Crystal record: Pb2TiF8 (C2/m)

Pb2TiF8 was modelled from Sn2HfF8 (C2/m) by replacing Hf by Ti, then replacing Sn by Pb.

How was it computed?
Our DFT code relaxed the cell in rVV10, with our DFT code's soft PAW datasets, plane waves to 420 eV, Gaussian smearing of 0.02 eV. That geometry also served for the hybrid HSE06 (our DFT code) and TASK (VASP).

Computing times, on virtual CPUs of a shared AMD EPYC server
Method | k-points | One run
rVV10 (our DFT code) | 4×4×5 | 28 s on 1 CPU
TASK (VASP) | 4×4×5 | not given
DSH (VASP) | 2×2×3 | not given
HSE06 (our DFT code) | 2×2×3 | 32 s on 1 CPU
HSE06+BSE (VASP) | 4×4×5 | not given
One run is the wall time to compute the 11-atom cell from scratch, at fixed geometry with those k-points, plus any analysis of its bands, orbitals and charges, which differs between methods. One run of DSH (VASP) leaves out the run for its permittivity. The time of a method with +BSE in its name includes its semilocal bands and screening, but not the run whose gap it borrows.

Spin-orbit coupling is left out of the properties listed below, though the crystal holds Pb. TASK is a meta-GGA for band gaps, whose exchange depends strongly on the kinetic energy density, with LDA correlation. The geometry comes from the rVV10 functional, which tends to make lattice constants too large, by up to about 3%.

Where are the atoms?
The crystal is monoclinic, C2/m (No. 12), with a = 10.335 Å, b = 7.622 Å, c = 4.798 Å, β = 109.0°. Its sites are F 4i (0.1146, 0, 0.771), 4i (0.4137, 0, 0.189), 8j (0.1154, 0.176, 0.245); Pb 4i (0.3402, 0, 0.648); Ti 2a (0, 0, 0).

What does the calculation predict?
Property | Method and value
Band gap (eV) | rVV10 gives 2.98, HSE06 gives 4.42, TASK gives 3.96
Formation energy (eV/atom) | rVV10 gives −2.993
Volume per atom (Å³) | rVV10 gives 16.24
Highest TO phonon at Γ (cm⁻¹) | rVV10 gives 587

In rVV10 the gap is direct; the valence edge is mainly F p and Pb s; the conduction edge is mainly Ti d. The hybrid DSH in the program VASP disagrees on the band gap, giving 6.56 eV. Local-orbital LDA in the program SIESTA disagrees on the volume per atom, giving 14.78 Å³. r2SCAN+rVV10 in our DFT code has no result, as it relaxes the parent to another structure. r2SCAN+rVV10 in the program VASP has no result, as it relaxes the parent to another structure. Excitons were added by the Bethe-Salpeter equation (HSE06+BSE, in VASP), on r2SCAN bands moved rigidly to the gap of HSE06. In tests, such excitons' binding energies lay 10 to 90% above those of published calculations. The ions are held still. In a polar crystal their screening weakens the real binding, at times severalfold if it is well under 1 eV. The equation's k-mesh and limited bands can put its refractive index 5% off, or 10% near the absorption edge. HSE06's gap is often 1 to 3 eV too narrow in a wide-gap crystal, and about 1 eV in a thin film, which puts the excitons too low by as much, and an index up to 15% too high. In HSE06+BSE, the lowest direct exciton's binding energy is 1.19 eV, the lowest bright exciton's energy is 3.28 eV and the mean refractive index at 589 nm is 1.88. The binding energy counts from the smallest direct gap, and that exciton is dark or weak.

What is known of its stability?
At 0 K, rVV10 finds almost no stiffness against one strain, though rVV10 in the program VASP finds no imaginary vibration at the zone centre.